Computed properties of Ge4C (I-4m2)

Ge4C was modelled from Ge4Si (I-4m2; itself made from Ge by substitution) by replacing Si by C.

PBE: plane-wave DFT (VASP), gave the structure
PET-MAD-S 1.6: machine-learned potential, relaxed for itself
revTPSS: meta-GGA DFT (VASP), relaxed for itself

Computing times, on virtual CPUs of a shared server
Method | k-points | One run
PBE (VASP) | 8×8×8 | 2.7 min on 4 CPUs
revTPSS (VASP) | 8×8×8 | 9.1 min on 8 CPUs
PET-MAD-S 1.6 | n/a | under 1 s on 1 CPU
One run is the wall time to compute the 10-atom cell from scratch, at fixed geometry with those k-points, plus any analysis of its bands, orbitals and charges, which differs between methods.

The density of states is a broadened average over interpolated bands, and can be 20% or more from the value at the Fermi level itself. The formation energy's elemental references include diamond-cubic C.

{"space_group": "I-4m2 (No. 119)", "abc_angstrom": [3.742, 3.742, 26.584], "angles": [90, 90, 90], "sites": [["C", "4f", 0.5, 0, 0.0379], ["Ge", "2a", 0, 0, 0], ["Ge", "4e", 0, 0, 0.4221], ["Ge", "4f", 0, 0.5, 0.1358], ["Ge", "4e", 0, 0, 0.1925], ["Ge", "2d", 0.5, 0, 0.25]]}

Property | PBE | PET-MAD-S 1.6 | revTPSS
Formation energy (eV/atom) | 0.429 | 0.409 | 0.397
Volume per atom (Å³) | 18.61 | 17.89 | 18.23
Bulk modulus (GPa) | n/a | 98 | n/a
Density of states at E_F (states/eV per atom) | 0.09 | n/a | 0.09
Highest phonon at Γ (cm⁻¹) | n/a | 574 | n/a

It has no band gap in PBE.

At 0 K, local-orbital PBEsol in the program SIESTA finds no imaginary vibration at the zone centre. In PBE it is unstable against its elements.